Relaxed structures: TiMoN2

One point defect at a time was put into TiMoN2: Mo vacancy; O interstitial. The perfect cell has 36 atoms. Its lattice was held, and the atoms relaxed.

A neutral Mo vacancy in TiMoN2 (P-6m2), 36-atom cell, relaxed in PBE (VASP):
{"group": "R3m", "cell": {"a": 8.605, "c": 16.747}, "sites": [["Mo", "3a", 0, 0, 0.2207], ["Mo", "3a", 0, 0, 0.557], ["Mo", "18c", 0.0033, 0.3348, 0.5557], ["N", "9b", 0.2146, 0.4292, 0.6411], ["N", "9b", 0.2147, 0.4295, 0.4695], ["N", "9b", 0.222, 0.444, 0.3032], ["N", "9b", 0.222, 0.111, 0.3031], ["N", "9b", 0.2222, 0.1111, 0.1408], ["N", "9b", 0.2222, 0.4444, 0.142], ["Ti", "3a", 0, 0, 0.042], ["Ti", "3a", 0, 0, 0.388], ["Ti", "3a", 0, 0, 0.7373], ["Ti", "18c", 0.0019, 0.3339, 0.3889]]}

A neutral O interstitial in TiMoN2 (P-6m2), 36-atom cell, relaxed in PBE (VASP):
{"group": "R3m", "cell": {"a": 8.605, "c": 16.747}, "sites": [["Mo", "9b", 0.1007, 0.5503, 0.1039], ["Mo", "9b", 0.1098, 0.5549, 0.4461], ["Mo", "9b", 0.1106, 0.2211, 0.1108], ["N", "3a", 0, 0, 0.0291], ["N", "3a", 0, 0, 0.1918], ["N", "3a", 0, 0, 0.3539], ["N", "3a", 0, 0, 0.4911], ["N", "3a", 0, 0, 0.7024], ["N", "3a", 0, 0, 0.8615], ["N", "18c", 0.0003, 0.331, 0.526], ["N", "18c", 0.0034, 0.3363, 0.695], ["O", "3a", 0, 0, 0.5697], ["Ti", "9b", 0.0977, 0.5489, 0.2841], ["Ti", "9b", 0.1104, 0.2209, 0.9435], ["Ti", "9b", 0.1111, 0.2222, 0.2755]]}
